Relaxed structures from a DFT study of P on N's site in Si3N4 (P63/m)

They can include metastable forms and reference structures, such as a clean host or a free molecule. Learned potentials proposed many of the starting structures, and made any amorphous part.

A periodic cell (N47PSi36), relaxed in r2SCAN:
84
Lattice="3.8028 -6.5866 5.8122 -7.6055 0 5.8122 -3.8028 -6.5866 -5.8122" pbc="T T T"
N -2.784 -8.785 -2.163
N -6.255 -6.423 -2.16
N -2.399 -4.536 -2.216
N -1.018 -11.181 -0.758
N -1.568 -6.712 -0.759
Si -3.641 -9.285 -0.739
N -5.213 -8.581 -0.736
N -8.984 -6.821 -0.736
Si -6.212 -5.465 -0.723
Si -1.607 -4.994 -0.745
N -4.806 -4.448 -0.738
N -1.355 -1.949 -0.738
Si -0.217 -10.839 0.727
N -7.607 -8.79 0.728
N -2.928 -8.731 0.721
Si -6.017 -8.127 0.736
Si -8.975 -7.744 0.736
Si -1.67 -7.573 0.728
N -6.181 -6.403 0.733
N -2.416 -4.548 0.724
Si -4.025 -3.91 0.716
N -3.802 -2.201 0.72
Si -2.212 -1.54 0.715
P 0.002 -8.788 0.752
Si -2.48 -12.082 2.196
Si -5.417 -11.668 2.183
N -1.013 -11.19 2.211
N -3.823 -11.003 2.178
Si -3.628 -9.29 2.188
N -5.202 -8.577 2.205
N -8.994 -6.815 2.206
N -1.577 -6.713 2.216
Si -6.209 -5.454 2.18
Si 1.383 -5.397 2.19
Si -9.163 -5.095 2.19
Si -1.611 -4.997 2.195
N -7.582 -4.408 2.178
N -4.811 -4.431 2.175
N -0.004 -4.373 2.179
Si -7.321 -2.704 2.194
Si 0.217 -2.66 2.183
N -1.368 -1.962 2.174
N -6.216 -11.204 3.65
Si -0.221 -10.513 3.609
N -7.606 -8.791 3.649
N -2.725 -8.841 3.596
Si 1.6 -8.118 3.61
Si -1.383 -7.74 3.611
N -6.209 -6.377 3.647
N 1.319 -6.407 3.594
Si -4.019 -3.9 3.627
N -3.803 -2.203 3.592
Si -2.225 -1.544 3.626
Si -5.164 -1.167 3.628
Si -7.812 -10.515 3.662
N -0.001 -8.792 3.667
Si -6.011 -8.103 3.658
Si -8.995 -7.748 3.661
N -2.426 -4.556 3.653
N -6.53 -2.218 3.651
N -5.024 -8.469 5.049
Si -5.357 -11.694 5.075
N -3.781 -10.999 5.087
Si -3.516 -9.296 5.067
N -1.445 -6.798 5.075
Si 1.318 -5.492 5.063
Si -6.213 -5.388 5.072
Si -1.621 -5.072 5.09
N -7.605 -4.373 5.088
N -4.817 -4.38 5.076
N -0.023 -4.412 5.088
Si -7.378 -2.659 5.089
N -6.194 -11.357 6.535
N -2.727 -8.816 6.536
Si -5.718 -7.95 6.537
Si -1.37 -7.744 6.529
N 1.345 -6.413 6.534
N -6.088 -6.28 6.533
N -2.448 -4.631 6.547
Si -4.022 -3.911 6.548
N -6.582 -2.163 6.547
N -5.022 -8.463 8.024
N -1.429 -6.803 7.988
N -4.818 -4.39 8.017

A periodic cell (N47PSi36, charge +2), relaxed in r2SCAN:
84
Lattice="3.8028 -6.5866 5.8122 -7.6055 0 5.8122 -3.8028 -6.5866 -5.8122" pbc="T T T"
N -2.803 -8.788 -2.152
N -6.214 -6.4 -2.172
N -2.405 -4.537 -2.215
Si -1.493 -7.692 -2.115
N -4.803 -4.41 -0.754
N -1.387 -1.954 -0.755
N -1.025 -11.229 -0.746
Si -3.674 -9.296 -0.727
N -5.234 -8.584 -0.726
N -8.965 -6.831 -0.726
N -1.611 -6.674 -0.746
Si -6.191 -5.455 -0.729
Si -1.615 -4.948 -0.734
P -0.002 -8.786 0.186
Si -0.202 -10.894 0.708
N -2.952 -8.725 0.739
Si -6.024 -8.108 0.743
Si -8.983 -7.75 0.745
Si -1.73 -7.553 0.71
N -6.161 -6.389 0.733
N -2.425 -4.547 0.735
Si -4.027 -3.899 0.715
N -3.804 -2.196 0.676
Si -2.218 -1.537 0.715
N -7.607 -8.784 0.827
Si -2.475 -12.062 2.187
Si -5.411 -11.678 2.175
N -1.022 -11.102 2.173
N -3.828 -10.998 2.183
Si -3.642 -9.297 2.21
N -5.24 -8.587 2.231
N -8.961 -6.832 2.234
N -1.502 -6.74 2.176
Si -6.201 -5.433 2.175
Si 1.375 -5.375 2.21
Si -9.146 -5.095 2.212
Si -1.604 -5.002 2.188
N -7.581 -4.403 2.183
N -4.814 -4.412 2.175
N -0.005 -4.364 2.184
Si -7.333 -2.699 2.187
Si 0.197 -2.654 2.176
N -1.381 -1.962 2.175
N -0.001 -8.783 3.446
Si -0.215 -10.503 3.59
N -2.727 -8.828 3.595
Si 1.595 -8.107 3.589
Si -1.384 -7.74 3.591
N 1.325 -6.401 3.596
N -2.438 -4.596 3.642
Si -4.014 -3.896 3.625
N -6.565 -2.183 3.642
N -3.803 -2.198 3.603
Si -2.228 -1.528 3.625
Si -5.17 -1.169 3.625
N -6.203 -11.21 3.66
Si -7.806 -10.622 3.696
Si -5.916 -8.037 3.694
N -6.21 -6.355 3.658
N -7.607 -8.785 4.147
Si -5.328 -11.71 5.086
N -3.77 -10.996 5.093
Si -3.479 -9.305 5.076
N -4.975 -8.443 5.063
N -1.42 -6.813 5.059
Si 1.286 -5.511 5.076
Si -6.214 -5.348 5.084
Si -1.631 -5.089 5.084
N -7.61 -4.353 5.093
N -4.818 -4.352 5.086
N -0.036 -4.416 5.093
Si -7.395 -2.635 5.084
N -2.727 -8.804 6.545
Si -5.676 -7.903 6.52
Si -1.365 -7.74 6.528
N 1.347 -6.412 6.545
N -6.079 -6.259 6.55
N -2.456 -4.649 6.546
N -6.6 -2.143 6.547
N -6.184 -11.373 6.552
Si -4.012 -3.906 6.556
N -5.085 -8.504 7.987
N -1.415 -6.803 7.989
N -4.818 -4.345 8.045

A periodic cell (N47PSi36, charge -2), relaxed in r2SCAN:
84
Lattice="3.8028 -6.5866 5.8122 -7.6055 0 5.8122 -3.8028 -6.5866 -5.8122" pbc="T T T"
N -2.796 -8.739 -2.165
N -2.367 -4.525 -2.224
N -6.327 -6.41 -2.148
N -0.984 -11.315 -0.755
N -1.507 -6.705 -0.753
Si -1.594 -4.996 -0.754
N -4.771 -4.45 -0.762
Si -3.637 -9.225 -0.726
N -5.231 -8.554 -0.741
N -8.962 -6.79 -0.736
Si -6.192 -5.433 -0.731
N -1.371 -1.929 -0.739
Si -0.125 -12.106 0.726
P -0.076 -9.097 0.743
N -7.619 -8.763 0.723
N -2.957 -8.632 0.72
Si -6.031 -8.098 0.735
Si -8.999 -7.709 0.741
Si -1.506 -7.644 0.726
N -6.177 -6.372 0.732
N -2.403 -4.539 0.715
Si -4.006 -3.895 0.692
N -3.8 -2.185 0.723
Si -2.21 -1.489 0.714
Si -2.499 -12.043 2.205
Si -5.412 -11.625 2.194
N -0.974 -11.316 2.211
N -3.824 -10.944 2.182
Si -3.626 -9.226 2.176
N -5.219 -8.548 2.203
N -8.955 -6.79 2.217
N -1.531 -6.704 2.201
Si -6.192 -5.426 2.182
Si 1.378 -5.394 2.188
Si -9.114 -5.054 2.178
Si -1.602 -5.001 2.185
N -7.541 -4.36 2.189
N -4.786 -4.422 2.163
N -0.005 -4.347 2.185
Si -7.346 -2.643 2.187
Si 0.211 -2.636 2.183
N -1.383 -1.941 2.177
Si -0.205 -10.533 3.524
N -7.611 -8.793 3.622
N -2.747 -8.774 3.599
Si 1.574 -8.109 3.602
Si -1.365 -7.721 3.597
N -6.201 -6.36 3.643
N 1.242 -6.406 3.587
N -2.427 -4.549 3.646
Si -4.017 -3.891 3.625
N -3.82 -2.193 3.59
Si -2.245 -1.518 3.625
Si -5.17 -1.133 3.632
N -6.186 -11.171 3.667
Si -7.811 -10.534 3.747
N -0.012 -8.799 3.687
Si -6.026 -8.099 3.668
Si -8.977 -7.734 3.67
N -6.549 -2.168 3.652
Si -5.309 -11.643 5.095
N -3.739 -10.948 5.082
Si -3.54 -9.234 5.071
N -5.064 -8.452 5.068
N -1.446 -6.77 5.07
Si 1.293 -5.461 5.051
Si -6.216 -5.383 5.083
Si -1.617 -5.042 5.091
N -4.81 -4.376 5.08
N -0.03 -4.356 5.081
N -7.599 -4.348 5.08
Si -7.388 -2.633 5.093
N -6.102 -11.281 6.54
N -2.731 -8.763 6.536
Si -5.928 -8.011 6.541
Si -1.356 -7.71 6.528
N 1.191 -6.387 6.536
N -6.119 -6.278 6.534
N -6.548 -2.212 6.549
N -2.446 -4.595 6.552
Si -4.035 -3.888 6.571
N -5.061 -8.441 8.014
N -1.433 -6.767 7.992
N -4.804 -4.401 8.045

A periodic cell (N47PSi36, charge -1, atomic moments summing to 0.4 μB), relaxed in r2SCAN:
84
Lattice="3.8028 -6.5866 5.8122 -7.6055 0 5.8122 -3.8028 -6.5866 -5.8122" pbc="T T T"
N -2.773 -8.791 -2.157
N -6.236 -6.423 -2.156
N -2.385 -4.495 -2.224
N -1.007 -11.166 -0.759
N -1.523 -6.669 -0.826
Si -1.582 -4.974 -0.763
Si -3.632 -9.334 -0.739
N -5.194 -8.589 -0.736
N -8.997 -6.808 -0.737
Si -6.207 -5.464 -0.719
N -4.794 -4.457 -0.73
N -1.352 -1.95 -0.738
Si -0.23 -10.71 0.728
N -2.889 -8.922 0.726
N -7.594 -8.782 0.717
P -0.177 -8.652 0.745
Si -5.993 -8.126 0.735
Si -8.966 -7.737 0.73
Si -2.052 -7.37 0.724
N -6.192 -6.404 0.736
N -2.366 -4.498 0.723
Si -3.999 -3.924 0.718
N -3.803 -2.208 0.73
Si -2.21 -1.55 0.718
Si -2.455 -12.086 2.194
Si -5.422 -11.683 2.185
N -0.999 -11.181 2.215
N -3.828 -11.045 2.205
Si -3.627 -9.339 2.192
N -5.19 -8.588 2.204
N -9.007 -6.803 2.186
Si -6.2 -5.454 2.182
Si 1.397 -5.406 2.182
Si -9.172 -5.078 2.18
Si -1.589 -4.982 2.211
N -7.577 -4.411 2.182
N -4.799 -4.432 2.174
N 0.02 -4.365 2.18
Si -7.344 -2.702 2.187
Si 0.234 -2.655 2.185
N -1.357 -1.96 2.178
N -1.548 -6.678 2.283
N -6.221 -11.205 3.645
Si -0.216 -10.507 3.615
N -7.601 -8.786 3.615
N -2.738 -8.848 3.602
Si 1.593 -8.129 3.606
Si -1.388 -7.741 3.61
N -6.183 -6.381 3.645
N 1.358 -6.411 3.594
Si -4.013 -3.889 3.626
N -6.543 -2.203 3.642
N -3.803 -2.19 3.597
Si -2.213 -1.545 3.633
Si -5.172 -1.161 3.628
Si -7.814 -10.506 3.656
N -0.007 -8.79 3.692
Si -6.006 -8.111 3.657
Si -8.985 -7.734 3.659
N -2.415 -4.517 3.664
Si -5.369 -11.676 5.08
N -3.78 -11.002 5.092
Si -3.536 -9.294 5.072
N -5.066 -8.507 5.065
N -1.469 -6.815 5.09
Si 1.345 -5.499 5.065
Si -6.201 -5.396 5.076
Si -1.624 -5.092 5.088
N -0.026 -4.456 5.061
N -7.58 -4.361 5.08
N -4.81 -4.371 5.072
Si -7.373 -2.652 5.088
N -6.203 -11.287 6.531
N -2.738 -8.822 6.537
Si -5.833 -7.996 6.537
Si -1.378 -7.758 6.533
N 1.354 -6.423 6.535
N -6.056 -6.283 6.531
N -2.442 -4.632 6.548
Si -4.014 -3.905 6.544
N -6.573 -2.158 6.543
N -5.065 -8.501 8.008
N -1.442 -6.814 7.987
N -4.811 -4.385 8.01

A periodic cell (N47PSi36, charge +1, atomic moments summing to 0.6 μB), relaxed in r2SCAN:
84
Lattice="3.8028 -6.5866 5.8122 -7.6055 0 5.8122 -3.8028 -6.5866 -5.8122" pbc="T T T"
N -2.79 -8.786 -2.16
N -6.249 -6.421 -2.161
N -2.399 -4.54 -2.217
Si -1.407 -7.747 -2.139
N -1.021 -11.182 -0.755
N -1.564 -6.709 -0.755
Si -3.653 -9.289 -0.741
N -5.221 -8.584 -0.733
N -8.976 -6.827 -0.733
Si -6.207 -5.465 -0.724
Si -1.605 -4.982 -0.743
N -4.806 -4.434 -0.747
N -1.369 -1.956 -0.747
Si -0.216 -10.899 0.727
P 0 -8.789 0.728
N -2.942 -8.729 0.727
Si -6.018 -8.122 0.739
Si -8.978 -7.748 0.738
Si -1.72 -7.548 0.727
N -6.171 -6.4 0.734
N -2.421 -4.555 0.723
Si -4.027 -3.911 0.713
N -3.803 -2.203 0.673
Si -2.212 -1.543 0.713
N -7.606 -8.789 0.767
Si -2.49 -12.086 2.195
Si -5.418 -11.672 2.18
N -1.018 -11.185 2.208
N -3.827 -11.002 2.179
Si -3.643 -9.293 2.198
N -5.219 -8.581 2.216
N -8.98 -6.827 2.215
N -1.567 -6.711 2.207
Si -6.203 -5.454 2.18
Si 1.385 -5.383 2.198
Si -9.151 -5.106 2.198
Si -1.61 -4.985 2.195
N -7.58 -4.411 2.178
N -4.812 -4.426 2.173
N -0.003 -4.37 2.178
Si -7.309 -2.712 2.195
Si 0.213 -2.656 2.18
N -1.373 -1.965 2.172
N -0.001 -8.789 3.506
Si -0.219 -10.526 3.6
N -2.726 -8.837 3.595
Si 1.613 -8.11 3.6
Si -1.396 -7.732 3.6
N 1.322 -6.405 3.595
Si -4.02 -3.899 3.625
N -3.803 -2.203 3.585
Si -2.225 -1.543 3.625
Si -5.164 -1.167 3.625
N -6.215 -11.207 3.652
Si -7.805 -10.528 3.673
Si -6 -8.092 3.673
N -6.207 -6.375 3.652
N -2.43 -4.562 3.652
N -6.533 -2.212 3.651
N -7.606 -8.789 3.802
Si -5.347 -11.704 5.072
N -3.778 -11 5.089
Si -3.507 -9.304 5.069
N -5.023 -8.476 5.057
N -1.431 -6.805 5.065
Si 1.307 -5.496 5.069
Si -6.211 -5.375 5.071
Si -1.623 -5.076 5.088
N -7.606 -4.369 5.088
N -4.817 -4.37 5.079
N -0.026 -4.413 5.089
Si -7.382 -2.654 5.087
N -6.188 -11.369 6.538
N -2.728 -8.811 6.535
Si -5.671 -7.921 6.539
Si -1.367 -7.742 6.525
N 1.347 -6.416 6.536
N -6.081 -6.272 6.538
N -2.452 -4.64 6.546
N -6.59 -2.155 6.545
Si -4.019 -3.912 6.55
N -5.023 -8.473 8.02
N -1.421 -6.804 7.984
N -4.816 -4.373 8.028

A periodic cell (N47PSi36), relaxed in r2SCAN:
84
Lattice="3.8028 -6.5866 5.8122 -7.6055 0 5.8122 -3.8028 -6.5866 -5.8122" pbc="T T T"
N -2.776 -8.727 -2.18
N -6.167 -6.379 -2.187
N -2.436 -4.609 -2.117
N -1.202 -10.842 -0.794
N -8.813 -6.861 -0.788
Si -3.583 -9.263 -0.738
N -5.156 -8.542 -0.732
N -1.412 -6.764 -0.718
Si -6.199 -5.436 -0.726
Si -1.584 -5.04 -0.685
N -4.812 -4.4 -0.71
N -1.352 -1.949 -0.731
Si -0.523 -10.296 0.727
N -7.558 -8.808 0.723
N -2.765 -8.773 0.731
N -0.035 -8.677 0.742
Si -5.988 -8.106 0.724
Si -8.909 -7.74 0.725
Si -1.42 -7.661 0.743
N -6.166 -6.381 0.727
Si -4.001 -3.903 0.734
N -3.781 -2.19 0.708
Si -2.192 -1.496 0.72
N -2.414 -4.594 0.757
Si -2.47 -12.005 2.192
N -3.857 -10.983 2.166
Si -3.593 -9.274 2.189
N -5.164 -8.55 2.182
N -8.813 -6.851 2.236
N -1.429 -6.757 2.201
Si -6.203 -5.441 2.181
Si 1.39 -5.414 2.176
Si -1.576 -5.034 2.2
N -7.581 -4.386 2.202
N -4.814 -4.41 2.176
N 0.017 -4.364 2.186
Si -7.388 -2.669 2.181
Si 0.243 -2.643 2.17
N -1.346 -1.952 2.163
N -1.202 -10.83 2.252
Si -9.126 -5.137 2.321
N -6.262 -11.263 3.566
Si -7.826 -10.503 3.628
Si -0.225 -10.475 3.643
N 0.005 -8.764 3.633
N -2.803 -8.737 3.64
Si -5.995 -8.109 3.64
Si 1.598 -8.099 3.633
Si -1.388 -7.736 3.633
N -6.165 -6.382 3.644
N 1.414 -6.373 3.624
N -2.428 -4.621 3.637
Si -4.002 -3.923 3.623
N -6.569 -2.163 3.624
N -3.756 -2.228 3.58
Si -2.182 -1.519 3.62
Si -5.127 -1.198 3.594
N -7.567 -8.807 3.679
Si -8.939 -7.768 3.669
Si -5.323 -11.738 4.942
N -3.782 -10.977 5.06
Si -3.591 -9.26 5.089
N -5.187 -8.583 5.105
N -1.4 -6.797 5.082
Si -6.215 -5.42 5.085
Si 1.328 -5.418 5.068
Si -1.615 -5.08 5.078
N -7.593 -4.371 5.098
N -4.825 -4.392 5.072
N -0.046 -4.385 5.087
Si -7.367 -2.649 5.088
P -6.684 -11.775 6.539
N -2.778 -8.767 6.537
Si -6.017 -8.09 6.543
Si -1.367 -7.756 6.521
N -6.176 -6.365 6.539
N 1.409 -6.353 6.534
N -2.462 -4.661 6.511
Si -4.015 -3.916 6.527
N -6.541 -2.146 6.533
Si -1.624 -5.101 7.941
N -5.185 -8.572 7.987
N -1.38 -6.815 7.967
N -4.825 -4.392 7.978

A periodic cell (N47PSi36, charge +2), relaxed in r2SCAN:
84
Lattice="3.8028 -6.5866 5.8122 -7.6055 0 5.8122 -3.8028 -6.5866 -5.8122" pbc="T T T"
N -2.738 -8.766 -2.185
N -6.162 -6.389 -2.172
N -2.446 -4.584 -2.136
Si -3.573 -9.287 -0.774
N -8.859 -6.844 -0.762
N -1.044 -10.943 -0.689
N -5.101 -8.523 -0.711
N -1.445 -6.727 -0.749
Si -6.212 -5.433 -0.719
Si -1.588 -4.991 -0.7
N -4.828 -4.391 -0.725
N -1.354 -1.97 -0.733
Si -1.038 -9.984 0.744
N -2.579 -8.927 0.729
N -7.534 -8.808 0.734
N -0.03 -8.657 0.726
Si -5.969 -8.095 0.727
Si -8.895 -7.778 0.709
Si -1.344 -7.538 0.73
N -6.18 -6.378 0.729
N -2.416 -4.574 0.75
Si -4.017 -3.903 0.733
N -3.788 -2.195 0.713
Si -2.191 -1.541 0.724
Si -2.461 -12.068 2.193
N -3.81 -10.995 2.174
N -1.106 -10.916 2.179
Si -3.588 -9.295 2.228
N -5.114 -8.521 2.173
N -8.907 -6.808 2.173
N -1.457 -6.728 2.206
Si -6.217 -5.427 2.178
Si 1.405 -5.416 2.177
Si -1.579 -4.994 2.201
N -7.615 -4.381 2.171
N -4.82 -4.404 2.185
N 0.029 -4.374 2.185
Si -7.388 -2.663 2.173
Si 0.257 -2.663 2.157
N -1.33 -1.963 2.173
Si -9.182 -5.073 2.281
N -6.235 -11.23 3.567
Si -7.786 -10.478 3.623
Si -0.221 -10.459 3.644
N -2.77 -8.769 3.644
N -0.003 -8.754 3.606
Si -5.98 -8.084 3.634
Si 1.605 -8.114 3.627
Si -8.955 -7.736 3.639
Si -1.385 -7.72 3.638
N -6.192 -6.37 3.636
N 1.446 -6.384 3.622
N -2.405 -4.581 3.647
Si -4 -3.916 3.634
N -6.57 -2.163 3.617
N -3.752 -2.211 3.617
Si -2.165 -1.528 3.63
Si -5.138 -1.194 3.595
N -7.573 -8.77 3.654
Si -5.36 -11.716 4.961
N -3.81 -10.981 5.082
Si -3.588 -9.264 5.099
N -5.184 -8.58 5.093
N -1.393 -6.787 5.082
Si 1.356 -5.486 5.078
Si -6.21 -5.413 5.084
Si -1.587 -5.072 5.076
N -7.59 -4.369 5.084
N -4.808 -4.404 5.086
N 0.019 -4.401 5.085
Si -7.362 -2.654 5.078
P -6.891 -12.085 6.514
N -2.777 -8.76 6.536
Si -5.996 -8.085 6.536
Si -1.365 -7.749 6.525
N -6.19 -6.366 6.538
N 1.408 -6.396 6.54
N -2.415 -4.632 6.515
Si -3.99 -3.925 6.534
N -6.524 -2.172 6.524
Si -1.598 -5.097 7.943
N -5.193 -8.588 7.977
N -1.371 -6.806 7.976
N -4.805 -4.395 7.998

A periodic cell (N47PSi36, charge +4), relaxed in r2SCAN:
84
Lattice="3.8028 -6.5866 5.8122 -7.6055 0 5.8122 -3.8028 -6.5866 -5.8122" pbc="T T T"
N -2.731 -8.794 -2.174
N -6.162 -6.389 -2.17
N -2.402 -4.577 -2.209
Si -3.59 -9.282 -0.775
N -1.465 -6.717 -0.758
N -4.782 -4.409 -0.767
N -5.11 -8.524 -0.705
N -9.003 -6.787 -0.715
Si -6.162 -5.438 -0.718
Si -1.569 -4.984 -0.719
N -1.359 -1.986 -0.739
N -0.92 -11.102 -0.577
P 0.108 -12.168 0.705
Si -1.052 -9.915 0.721
N -2.563 -8.936 0.73
N -7.563 -8.778 0.747
N -0.025 -8.631 0.713
Si -5.983 -8.095 0.729
Si -8.942 -7.772 0.722
Si -1.334 -7.499 0.73
N -6.166 -6.375 0.724
N -2.398 -4.556 0.728
Si -4.001 -3.902 0.721
N -3.799 -2.196 0.708
Si -2.196 -1.593 0.723
N -0.923 -11.102 2.015
N -7.563 -4.373 2.144
Si -2.515 -12.121 2.188
Si -5.388 -11.661 2.154
N -3.777 -10.978 2.189
Si -3.594 -9.272 2.233
N -5.126 -8.53 2.174
N -9.017 -6.785 2.165
N -1.467 -6.715 2.21
Si -6.159 -5.432 2.172
Si 1.409 -5.42 2.174
Si -1.58 -4.98 2.201
N -4.791 -4.395 2.179
N 0.034 -4.383 2.189
Si 0.252 -2.679 2.163
Si -7.372 -2.637 2.169
N -1.333 -1.968 2.181
Si -9.071 -5.086 2.274
N -6.197 -11.197 3.638
Si -7.754 -10.479 3.624
Si -0.161 -10.475 3.623
N -2.746 -8.781 3.636
N -0.006 -8.775 3.567
Si -5.984 -8.081 3.637
Si 1.612 -8.131 3.615
Si -8.979 -7.731 3.643
Si -1.374 -7.711 3.636
N -6.189 -6.368 3.628
N 1.435 -6.401 3.617
Si -3.998 -3.89 3.643
N -6.575 -2.152 3.619
Si -2.173 -1.538 3.636
Si -5.166 -1.163 3.613
N -7.59 -8.769 3.667
N -2.4 -4.548 3.652
N -3.776 -2.173 3.65
Si -5.275 -11.68 4.993
N -3.759 -10.963 5.104
Si -3.568 -9.229 5.1
N -5.178 -8.587 5.087
N -1.37 -6.771 5.082
Si 1.279 -5.54 5.069
Si -6.195 -5.409 5.08
Si -1.6 -5.054 5.086
N -7.578 -4.373 5.061
N -4.799 -4.395 5.093
N 0.027 -4.395 5.101
Si -7.361 -2.663 5.077
N -2.767 -8.732 6.536
Si -5.976 -8.072 6.529
Si -1.357 -7.729 6.532
N -6.181 -6.36 6.534
N 1.387 -6.432 6.537
N -2.405 -4.598 6.542
Si -3.995 -3.909 6.545
N -6.541 -2.186 6.531
N -5.188 -8.6 7.967
N -1.357 -6.779 7.991
N -4.785 -4.41 8.027

A periodic cell (N47PSi36, charge -2), relaxed in r2SCAN:
84
Lattice="3.8028 -6.5866 5.8122 -7.6055 0 5.8122 -3.8028 -6.5866 -5.8122" pbc="T T T"
N -6.167 -6.347 -2.259
N -2.796 -8.68 -2.191
N -2.413 -4.602 -2.073
Si -3.979 -3.847 -2.052
N -1.154 -10.761 -1.022
N -8.848 -6.844 -0.797
Si -6.211 -5.434 -0.788
Si -3.598 -9.249 -0.748
N -5.168 -8.511 -0.748
N -1.393 -6.767 -0.716
Si -1.558 -5.048 -0.667
N -1.359 -2.01 -0.722
N -4.802 -4.436 -0.643
Si -0.887 -10.407 0.728
N -7.568 -8.792 0.691
N -0.117 -8.765 0.742
N -2.792 -8.732 0.726
Si -5.997 -8.083 0.708
Si -8.929 -7.718 0.717
Si -1.409 -7.673 0.748
N -6.204 -6.365 0.71
N -3.821 -2.267 0.742
Si -2.23 -1.589 0.723
N -2.4 -4.616 0.779
Si -4.012 -3.965 0.779
Si -2.353 -11.884 1.987
N -3.843 -10.961 2.154
Si -3.599 -9.269 2.188
N -5.162 -8.516 2.17
N -8.839 -6.824 2.224
N -1.415 -6.763 2.213
Si -6.246 -5.439 2.179
Si 1.427 -5.431 2.222
Si -1.545 -5.039 2.217
N -7.619 -4.379 2.202
N -4.825 -4.449 2.209
N 0.045 -4.374 2.191
Si -7.425 -2.661 2.182
Si 0.242 -2.651 2.174
N -1.366 -2.017 2.166
Si -9.194 -5.114 2.302
N -1.158 -10.75 2.482
N -6.233 -11.241 3.521
Si -7.778 -10.468 3.51
N -7.554 -8.766 3.585
Si -5.994 -8.091 3.63
N -6.179 -6.373 3.65
N -2.421 -4.627 3.639
Si -3.995 -3.93 3.625
N -6.583 -2.165 3.624
N -3.766 -2.227 3.584
Si -2.192 -1.468 3.594
Si -5.136 -1.19 3.588
N -2.833 -8.699 3.652
N 0.025 -8.718 3.723
Si 1.605 -8.037 3.67
Si -8.938 -7.755 3.655
Si -1.387 -7.734 3.652
N 1.468 -6.332 3.688
Si -5.375 -11.715 4.949
N -3.806 -10.972 5.059
Si -3.62 -9.256 5.092
N -5.225 -8.592 5.109
N -1.426 -6.796 5.099
Si -6.205 -5.444 5.112
Si -1.576 -5.074 5.077
N -7.569 -4.383 5.123
N -4.814 -4.413 5.059
N -0.037 -4.361 5.07
Si -7.368 -2.662 5.092
Si 1.446 -5.294 5.261
P -6.782 -11.711 6.532
N -2.805 -8.765 6.542
Si -1.367 -7.773 6.525
N 1.322 -6.511 6.525
N -2.434 -4.635 6.496
Si -3.992 -3.908 6.483
N -6.545 -2.146 6.534
Si -6.113 -8.16 6.556
N -6.203 -6.405 6.56
Si -1.576 -5.096 7.922
N -4.801 -4.397 7.891
N -5.223 -8.577 8.001
N -1.406 -6.821 7.959

A periodic cell (N47PSi36, charge -4), relaxed in r2SCAN:
84
Lattice="3.8028 -6.5866 5.8122 -7.6055 0 5.8122 -3.8028 -6.5866 -5.8122" pbc="T T T"
P -3.434 -6.254 -5.059
N -2.781 -8.713 -2.2
N -6.124 -6.386 -2.212
N -2.452 -4.633 -2.222
N -8.682 -6.84 -0.829
Si -6.203 -5.417 -0.751
Si -1.614 -5.078 -0.802
N -1.132 -10.833 -0.708
Si -3.587 -9.224 -0.739
N -5.192 -8.549 -0.731
N -1.407 -6.796 -0.728
N -4.796 -4.383 -0.724
N -1.351 -1.98 -0.724
N -7.629 -8.759 0.725
N -2.826 -8.701 0.724
N -0.01 -8.745 0.738
Si -6.057 -8.088 0.724
Si -1.377 -7.744 0.717
Si -9.099 -7.599 0.721
N -6.144 -6.358 0.712
N -2.416 -4.628 0.715
Si -3.998 -3.903 0.723
N -3.765 -2.179 0.715
Si -2.156 -1.458 0.728
Si -0.055 -10.597 0.845
Si -9.388 -5.027 1.814
Si -2.44 -11.97 2.186
Si -5.428 -11.657 2.248
N -3.851 -10.957 2.18
N -1.194 -10.801 2.246
Si -3.597 -9.25 2.178
N -5.189 -8.545 2.176
N -8.719 -6.773 2.239
N -1.409 -6.784 2.176
Si -6.312 -5.413 2.166
Si 1.409 -5.424 2.198
Si -1.583 -5.067 2.169
N -4.834 -4.414 2.169
N 0.007 -4.406 2.213
N -7.638 -4.335 2.167
Si -7.388 -2.661 2.184
Si 0.243 -2.687 2.164
N -1.376 -2.036 2.171
Si -0.195 -10.479 3.607
N -2.807 -8.691 3.628
Si -6.001 -8.098 3.642
Si 1.612 -8.081 3.649
Si -8.92 -7.722 3.609
Si -1.376 -7.725 3.628
N -6.15 -6.368 3.638
N -2.434 -4.648 3.632
Si -4.015 -3.94 3.617
N -6.558 -2.164 3.644
N -3.766 -2.244 3.563
Si -2.196 -1.526 3.613
Si -5.119 -1.175 3.616
N -6.236 -11.252 3.723
Si -7.799 -10.51 3.711
N -7.566 -8.801 3.669
N 0.018 -8.743 3.653
N 1.416 -6.353 3.667
N -3.732 -10.949 4.994
Si -3.576 -9.263 5.084
N -5.153 -8.527 5.102
N -1.412 -6.773 5.082
Si -6.218 -5.43 5.087
Si 1.371 -5.362 5.109
Si -1.61 -5.051 5.111
N -7.614 -4.413 5.059
N -4.806 -4.421 5.085
N -0.036 -4.348 5.081
Si -7.363 -2.704 5.09
Si -5.362 -11.752 5.297
N -2.764 -8.733 6.537
Si -1.348 -7.729 6.532
N -6.181 -6.365 6.549
N 1.238 -6.344 6.54
N -6.461 -2.413 6.535
Si -6.032 -8.121 6.553
N -2.454 -4.623 6.569
Si -4.037 -3.858 6.56
N -5.136 -8.459 8.01
N -1.405 -6.797 7.984
N -4.795 -4.417 8.029
